Relaxed structures: HfTiZr2Ni2Si6

In HfTiZr2Ni2Si6, every Ni atom was replaced by Co or Pt. Each began in the structure of HfTiZr2Ni2Si6, and the atoms and the lattice relaxed within its symmetry.

HfTiZr2Ni2Si6 (Cm), relaxed in PBEsol (Quantum ESPRESSO):
{"group": "Cm", "cell": {"a": 7.352, "b": 7.316, "c": 7.047, "beta": 104.84}, "sites": [["Hf", "2a", 0.2992, 0.5, 0.2007], ["Ni", "4b", 0.3646, 0.2406, 0.4564], ["Si", "2a", 0.1103, 0.5, 0.4919], ["Si", "2a", 0.1322, 0, 0.4914], ["Si", "2a", 0.4732, 0, 0.8976], ["Si", "2a", 0.4776, 0.5, 0.8991], ["Si", "4b", 0.041, 0.2498, 0.165], ["Ti", "2a", 0.2975, 0, 0.19], ["Zr", "4b", 0.1995, 0.2505, 0.7932]]}

HfTiZr2Pt2Si6 (Cm), held on the lattice of HfTiZr2Ni2Si6, relaxed in PBEsol (Quantum ESPRESSO):
{"group": "Cm", "cell": {"a": 7.353, "b": 7.315, "c": 7.048, "beta": 104.86}, "sites": [["Hf", "2a", 0.2982, 0.5, 0.1994], ["Pt", "4b", 0.3705, 0.2415, 0.4776], ["Si", "2a", 0.1214, 0.5, 0.4993], ["Si", "2a", 0.1271, 0, 0.4976], ["Si", "2a", 0.4716, 0, 0.8904], ["Si", "2a", 0.4741, 0.5, 0.8892], ["Si", "4b", 0.0337, 0.2495, 0.1385], ["Ti", "2a", 0.2963, 0, 0.1873], ["Zr", "4b", 0.2014, 0.2501, 0.8023]]}
